Crystal record: CoNiCu (P4/nmm)

The starting structure is a calculated one from the Alexandria database (agm003609107).

We optimised the atoms and lattice with plane-wave PBEsol in our DFT code, keeping the symmetry. We then ran the hybrid HSE06 (our DFT code) and r2SCAN+SOC (VASP) on the result. For comparison we relaxed it with the machine-learned potential PET-OMat-S.

Computing times, on virtual CPUs of a shared AMD EPYC server
Method | k-points | One run
PBEsol (our DFT code) | 16×16×4 | 84 s on 1 CPU
r2SCAN+SOC (VASP) | 16×16×4 | not given
r2SCAN (GPAW) | 16×16×4 | not given
SCAN+rVV10 (VASP) | 16×16×4 | not given
r2SCAN (VASP) | 16×16×4 | not given
HSE06 (our DFT code) | 15×15×4 | 42 s on 16 CPUs
PET-OMat-S | n/a | under 1 s on 1 CPU
PBEsol+DMFT (w2dynamics) | 14×14×4 | not given
One run is the wall time to compute the 6-atom cell from scratch, at fixed geometry with those k-points, plus any analysis of its bands, orbitals and charges, which differs between methods. DMFT's k-points and times are for primitive cells, which can have fewer atoms, and one run covers its bands and all the iterations of its loop.

HSE06 tends to make a metal's bands too wide and its moments too large, so a GGA is often nearer to measurement. The density of states is a broadened average over interpolated bands, and can be 20% or more from the value at the Fermi level itself. The spins were started parallel, and another order may lie lower.

The crystal is tetragonal (P4/nmm). Its primitive cell in POSCAR format:
CoNiCu
1.0
2.4719 0 0
0 2.4719 0
0 0 10.476
Co Ni Cu
2 2 2
Direct
0.5 0 0.0817
0 0.5 0.9183
0.5 0 0.7572
0 0.5 0.2428
0.5 0 0.4132
0 0.5 0.5868

At 0 K, PBEsol finds no imaginary vibration at the zone centre.

Property | Method and value
Formation energy (eV/atom) | PBEsol gives 0.011, PET-OMat-S gives 0.008
Spin moment per atom (μB) | PBEsol gives 0.69, HSE06 gives 0.84, r2SCAN+SOC gives 0.78
Volume per atom (Å³) | PBEsol gives 10.67, PET-OMat-S gives 11.10
Bulk modulus (GPa) | PBEsol gives 210, PET-OMat-S gives 173
Density of states at E_F (states/eV per atom) | PBEsol gives 0.88, HSE06 gives 0.37, r2SCAN+SOC gives 0.67
Shear modulus (GPa) | PBEsol gives 90, PET-OMat-S gives 78
Debye temperature from elasticity (K) | PBEsol gives 467, PET-OMat-S gives 439
Highest phonon at Γ (cm⁻¹) | PBEsol gives 276, PET-OMat-S gives 265

It has no band gap in PBEsol, and the states at the Fermi level are mainly Co d and Ni d. It has none in HSE06 either. Dynamical mean-field theory (PBEsol+DMFT in w2dynamics; U = 7.3 eV and J = 0.88 eV on Co d; U = 8.5 eV and J = 0.93 eV on Ni d) describes the paramagnet at 600 K. Such results depend on U and J. The paramagnet is a Fermi liquid. It has a mass enhancement of 2.2 and unscreened d moments of up to 0.9 μB.